Relaxed structures: Sn2Ge3Si3

In Sn2Ge3Si3, one Sn atom in 8 was replaced by Al, As or Pb. All runs used one cell of 32 atoms, in which the atoms and the lattice relaxed.

Sn2Ge3Si3 (Amm2), relaxed in r2SCAN+rVV10+SOC:
{"group": "Amm2", "cell": {"a": 4.103, "b": 8.159, "c": 11.626}, "sites": [["Ge", "2a", 0, 0, 0.3657], ["Ge", "2b", 0.5, 0, 0.2477], ["Ge", "2b", 0.5, 0, 0.7503], ["Si", "2a", 0, 0, 0.8653], ["Si", "4e", 0.5, 0.2499, 0.634], ["Sn", "4d", 0, 0.2474, 0.0015]]}

Al substituting for Sn in Sn2Ge3Si3 (Amm2), 1 in 8, relaxed in r2SCAN:
32
Lattice="-8.1822 0 0 4.0911 -8.171 -0.0068 0 0.0096 11.622" pbc="T T T"
Si -4.091 -8.167 1.568
Ge -4.091 -4.084 1.572
Ge 0 -4.093 1.566
Si -4.091 -0.002 1.581
Ge -6.139 -0.011 2.931
Ge -2.044 -0.011 2.931
Ge -6.138 -4.06 2.966
Ge -2.044 -4.06 2.966
Si -2.047 -6.128 4.252
Si 2.047 -6.128 4.252
Si -6.224 -2.035 4.312
Si -1.958 -2.035 4.312
Sn -4.091 -6.13 5.82
Sn 0 -6.077 5.813
Sn -4.091 -2.061 5.76
Al 0 -2.07 5.791
Si 0 -3.988 7.307
Ge 0 -0.118 7.285
Si -4.091 -4.074 7.362
Ge -4.091 -0.008 7.359
Ge -2.071 -8.159 8.711
Ge 2.071 -8.159 8.711
Ge -2.028 -4.07 8.687
Ge 2.028 -4.07 8.687
Si -2.047 -6.117 10.036
Si 2.047 -6.117 10.036
Si -6.136 -2.033 10.046
Si -2.046 -2.033 10.046
Sn -4.091 -6.133 11.604
Sn 0 -6.145 11.6
Sn -4.091 -2.008 11.613
Sn 0 -2.01 11.612

Al substituting for Sn in Sn2Ge3Si3 (Amm2), 1 in 8, relaxed in PBEsol:
32
Lattice="-8.169 0 0 4.0845 -8.1549 -0.0041 0 0.0058 11.5885" pbc="T T T"
Si -4.085 -8.151 1.568
Ge -4.085 -4.076 1.569
Ge 0 -4.085 1.565
Si -4.085 -0.001 1.577
Ge -6.128 -0.012 2.923
Ge -2.041 -0.012 2.923
Ge -6.127 -4.052 2.961
Ge -2.042 -4.052 2.961
Si -2.044 -6.116 4.243
Si 2.044 -6.116 4.243
Si -6.215 -2.029 4.3
Si -1.954 -2.029 4.3
Sn -4.085 -2.061 5.739
Sn -4.085 -6.12 5.807
Sn 0 -6.067 5.8
Al 0 -2.074 5.771
Si -4.085 -4.067 7.342
Si 0 -3.981 7.289
Ge 0 -0.124 7.262
Ge -4.085 -0.012 7.338
Ge -2.07 -8.146 8.689
Ge 2.07 -8.146 8.689
Ge -2.024 -4.066 8.663
Ge 2.024 -4.066 8.663
Si -2.044 -6.107 10.009
Si 2.044 -6.107 10.009
Si -6.126 -2.031 10.017
Si -2.043 -2.031 10.017
Sn -4.084 -6.127 11.572
Sn 0 -6.138 11.568
Sn -4.084 -2.007 11.579
Sn 0 -2.009 11.579

Al substituting for Sn in Sn2Ge3Si3 (Amm2), 1 in 8, relaxed in r2SCAN+rVV10+SOC:
32
Lattice="-8.1553 0 0 4.0777 -8.1444 -0.0071 0 0.0101 11.5848" pbc="T T T"
Si -4.078 -8.14 1.563
Ge -4.078 -4.071 1.567
Ge 0 -4.081 1.561
Si -4.078 -0.002 1.576
Ge -6.118 -0.01 2.921
Ge -2.037 -0.01 2.921
Ge -6.118 -4.047 2.955
Ge -2.038 -4.047 2.955
Si -2.041 -6.108 4.238
Si 2.041 -6.108 4.238
Si -6.204 -2.028 4.296
Si -1.952 -2.028 4.296
Sn -4.078 -2.053 5.74
Sn -4.078 -6.11 5.802
Sn 0 -6.058 5.795
Al 0 -2.062 5.772
Si -4.078 -4.06 7.339
Si 0 -3.975 7.284
Ge 0 -0.117 7.263
Ge -4.078 -0.008 7.336
Ge -2.065 -8.132 8.684
Ge 2.065 -8.132 8.684
Ge -2.021 -4.055 8.66
Ge 2.021 -4.055 8.66
Si -2.04 -6.096 10.003
Si 2.04 -6.096 10.003
Si -6.116 -2.026 10.014
Si -2.04 -2.026 10.014
Sn -4.078 -6.112 11.566
Sn 0 -6.124 11.562
Sn -4.078 -2.001 11.576
Sn 0 -2.003 11.576

As substituting for Sn in Sn2Ge3Si3 (Amm2), 1 in 8, relaxed in r2SCAN:
32
Lattice="-8.2542 0 0 4.1271 -8.1503 -0.0093 0 0.0131 11.5569" pbc="T T T"
Si -4.127 -8.138 1.532
Ge 0 -4.085 1.533
Ge -4.127 -4.053 1.602
Si -4.127 -0.033 1.608
Ge -2.033 -4.065 2.933
Ge 2.033 -4.065 2.933
Ge -6.22 -0.013 2.904
Ge -2.034 -0.013 2.904
Si -2.063 -6.116 4.22
Si 2.063 -6.116 4.22
Si -6.244 -2.043 4.295
Si -2.01 -2.043 4.295
Sn -4.127 -6.101 5.737
Sn 0 -6.055 5.736
As 0 -2.045 5.748
Sn -4.127 -2.05 5.778
Ge 0 -8.116 7.328
Si -4.127 -4.087 7.34
Si 0 -3.974 7.256
Ge 0 -0.056 7.292
Ge -6.202 -4.035 8.626
Ge -2.052 -4.035 8.626
Ge -6.189 -0.013 8.679
Ge -2.065 -0.013 8.679
Si -2.06 -6.098 9.97
Si 2.06 -6.098 9.97
Si -6.184 -2.031 10.014
Si -2.07 -2.031 10.014
Sn 0 -6.161 11.526
Sn -4.127 -6.081 11.518
Sn -4.127 -2.008 11.55
Sn 0 -2 11.528

As substituting for Sn in Sn2Ge3Si3 (Amm2), 1 in 8, relaxed in PBEsol:
32
Lattice="-8.2434 0 0 4.1217 -8.1339 -0.0073 0 0.0103 11.5205" pbc="T T T"
Si -4.122 -8.119 1.526
Ge 0 -4.08 1.523
Ge -4.122 -4.039 1.608
Si -4.122 -0.035 1.609
Ge -2.026 -4.058 2.926
Ge 2.026 -4.058 2.926
Ge -6.214 -0.015 2.893
Ge -2.029 -0.015 2.893
Si -2.06 -6.106 4.207
Si 2.06 -6.106 4.207
Si -6.24 -2.038 4.282
Si -2.003 -2.038 4.282
Sn -4.122 -6.088 5.717
Sn 0 -6.043 5.718
As 0 -2.042 5.731
Sn -4.122 -2.048 5.761
Si 0 -3.968 7.236
Ge 0 -8.099 7.311
Si -4.122 -4.082 7.321
Ge 0 -0.056 7.268
Ge -6.195 -4.03 8.599
Ge -2.048 -4.03 8.599
Ge -6.184 -0.016 8.653
Ge -2.06 -0.016 8.653
Si -2.058 -6.088 9.939
Si 2.058 -6.088 9.939
Si -6.176 -2.031 9.983
Si -2.068 -2.031 9.983
Sn 0 -6.16 11.488
Sn -4.122 -6.064 11.485
Sn -4.122 -2.006 11.513
Sn 0 -1.997 11.49

As substituting for Sn in Sn2Ge3Si3 (Amm2), 1 in 8, relaxed in r2SCAN+rVV10+SOC:
32
Lattice="-8.2293 0 0 4.1146 -8.1226 -0.0099 0 0.014 11.5124" pbc="T T T"
Si -4.115 -8.109 1.524
Ge 0 -4.073 1.525
Ge -4.115 -4.037 1.6
Si -4.115 -0.035 1.605
Ge -2.026 -4.051 2.922
Ge 2.026 -4.051 2.922
Ge -6.203 -0.013 2.893
Ge -2.027 -0.013 2.893
Si -2.057 -6.096 4.203
Si 2.057 -6.096 4.203
Si -6.226 -2.035 4.279
Si -2.003 -2.035 4.279
Sn -4.115 -6.079 5.714
Sn 0 -6.035 5.713
As 0 -2.036 5.726
Sn -4.115 -2.042 5.755
Si 0 -3.959 7.227
Ge 0 -8.088 7.301
Si -4.115 -4.072 7.314
Ge 0 -0.054 7.263
Ge -6.185 -4.02 8.592
Ge -2.044 -4.02 8.592
Ge -6.172 -0.013 8.645
Ge -2.057 -0.013 8.645
Si -2.053 -6.076 9.929
Si 2.053 -6.076 9.929
Si -6.165 -2.024 9.975
Si -2.064 -2.024 9.975
Sn -4.115 -6.055 11.473
Sn 0 -6.142 11.482
Sn -4.115 -2.001 11.505
Sn 0 -1.993 11.483

Pb substituting for Sn in Sn2Ge3Si3 (Amm2), 1 in 8, relaxed in r2SCAN:
32
Lattice="-8.2435 0 0 4.1218 -8.2011 0.0024 0 -0.0034 11.6889" pbc="T T T"
Si 0 -8.191 1.562
Ge -4.122 -4.111 1.556
Ge 0 -4.097 1.574
Si 0 -0.002 1.576
Ge -2.054 -8.197 2.912
Ge 2.054 -8.197 2.912
Ge -6.175 -4.107 2.942
Ge -2.068 -4.107 2.942
Si -6.15 -2.05 4.247
Si -2.094 -2.05 4.247
Si -2.061 -6.151 4.282
Si 2.061 -6.151 4.282
Sn -4.122 -6.126 5.83
Sn 0 -6.137 5.831
Sn -4.122 -2.074 5.825
Pb 0 -2.075 5.825
Ge -4.122 -8.166 7.448
Si -4.122 -4.098 7.417
Ge -4.122 -0.005 7.412
Si 0 -4.137 7.45
Ge -2.054 -8.201 8.806
Ge 2.054 -8.201 8.806
Ge -6.177 -4.109 8.774
Ge -2.067 -4.109 8.774
Si -2.06 -6.154 10.131
Si 2.061 -6.154 10.131
Si -6.183 -2.054 10.128
Si -2.061 -2.054 10.128
Sn -4.122 -6.189 11.67
Sn 0 -6.163 11.672
Sn -4.122 -2.033 11.674
Sn 0 -2.033 11.675

Pb substituting for Sn in Sn2Ge3Si3 (Amm2), 1 in 8, relaxed in PBEsol:
32
Lattice="-8.2449 0 0 4.1224 -8.1726 0.0008 0 -0.0011 11.655" pbc="T T T"
Si 0 -8.162 1.558
Ge -4.122 -4.097 1.554
Ge 0 -4.082 1.574
Si 0 -0.004 1.576
Ge -2.054 -8.167 2.899
Ge 2.054 -8.167 2.899
Ge -6.176 -4.091 2.932
Ge -2.069 -4.091 2.932
Si -6.15 -2.041 4.238
Si -2.094 -2.041 4.238
Si -2.061 -6.13 4.269
Si 2.061 -6.13 4.269
Sn -4.122 -6.102 5.806
Sn 0 -6.113 5.807
Sn -4.122 -2.067 5.805
Pb 0 -2.068 5.805
Ge -4.122 -8.136 7.43
Si -4.122 -4.084 7.398
Si 0 -4.124 7.432
Ge -4.122 -0.004 7.394
Ge -6.177 -4.092 8.745
Ge -2.068 -4.092 8.745
Ge -2.053 -8.169 8.779
Ge 2.053 -8.169 8.779
Si -2.061 -6.129 10.104
Si 2.061 -6.129 10.104
Si -6.184 -2.046 10.098
Si -2.061 -2.046 10.098
Sn -4.122 -6.167 11.633
Sn 0 -6.139 11.634
Sn -4.122 -2.023 11.634
Sn 0 -2.022 11.635

Pb substituting for Sn in Sn2Ge3Si3 (Amm2), 1 in 8, relaxed in r2SCAN+rVV10+SOC:
32
Lattice="-8.219 0 0 4.1095 -8.1657 0.0009 0 -0.0013 11.6516" pbc="T T T"
Si 0 -8.157 1.558
Ge -4.109 -4.092 1.554
Ge 0 -4.079 1.571
Si 0 -0.003 1.572
Ge -2.048 -8.161 2.902
Ge 2.048 -8.161 2.902
Ge -6.158 -4.087 2.933
Ge -2.061 -4.087 2.933
Si -6.134 -2.04 4.238
Si -2.085 -2.04 4.238
Si -2.054 -6.125 4.266
Si 2.054 -6.125 4.266
Sn -4.109 -6.1 5.807
Sn 0 -6.109 5.809
Sn -4.109 -2.063 5.808
Pb 0 -2.065 5.805
Ge -4.109 -8.133 7.422
Si -4.109 -4.081 7.394
Si 0 -4.115 7.424
Ge -4.109 -0.003 7.391
Ge -6.159 -4.088 8.743
Ge -2.06 -4.088 8.743
Ge -2.048 -8.164 8.775
Ge 2.048 -8.164 8.775
Si -2.054 -6.124 10.099
Si 2.054 -6.124 10.099
Si -6.164 -2.044 10.093
Si -2.055 -2.044 10.093
Sn -4.109 -6.158 11.632
Sn 0 -6.134 11.634
Sn -4.109 -2.023 11.634
Sn 0 -2.022 11.635
